Relaxed structures: AlSb

The outermost plane of Sb on both faces of a (110) film of AlSb was replaced by N, P or As. The film has 8 atoms in its cell. They relaxed, at the in-plane lattice that an earlier step gave it.

A (110) film of AlSb, about 9 Å thick, relaxed in r2SCAN (VASP):
8
Lattice="6.1832 0 0 0 4.3722 0 0 0 19.5582" pbc="T T F"
Sb 1.516 0 6.223
Al 2.769 2.186 7.062
Al 0.186 0 8.557
Sb 4.805 2.186 8.752
Sb 1.713 0 10.806
Al 3.277 2.186 11.002
Al 5.86 0 12.496
Sb 4.607 2.186 13.335

A (110) film of AlSb, about 9 Å thick, with N for the outermost Sb, relaxed in r2SCAN (VASP):
8
Lattice="6.1832 0 0 0 4.3722 0 0 0 20.1174" pbc="T T F"
N 1.829 0 7.715
Al 2.327 2.186 7.7
Al 0.342 0 8.788
Sb 4.776 2.186 8.837
Sb 1.685 0 11.28
Al 3.434 2.186 11.329
Al 5.418 0 12.417
N 4.921 2.186 12.402

A (110) film of AlSb, about 9 Å thick, with P for the outermost Sb, relaxed in r2SCAN (VASP):
8
Lattice="6.1832 0 0 0 4.3722 0 0 0 20.1174" pbc="T T F"
P 1.624 0 6.975
Al 2.623 2.186 7.464
Al 0.217 0 8.85
Sb 4.81 2.186 8.951
Sb 1.719 0 11.166
Al 3.309 2.186 11.268
Al 5.714 0 12.653
P 4.716 2.186 13.142

A (110) film of AlSb, about 9 Å thick, with As for the outermost Sb, relaxed in r2SCAN (VASP):
8
Lattice="6.1832 0 0 0 4.3722 0 0 0 20.1174" pbc="T T F"
As 1.578 0 6.807
Al 2.666 2.186 7.427
Al 0.216 0 8.848
Sb 4.815 2.186 8.977
Sb 1.723 0 11.141
Al 3.308 2.186 11.269
Al 5.758 0 12.691
As 4.67 2.186 13.31
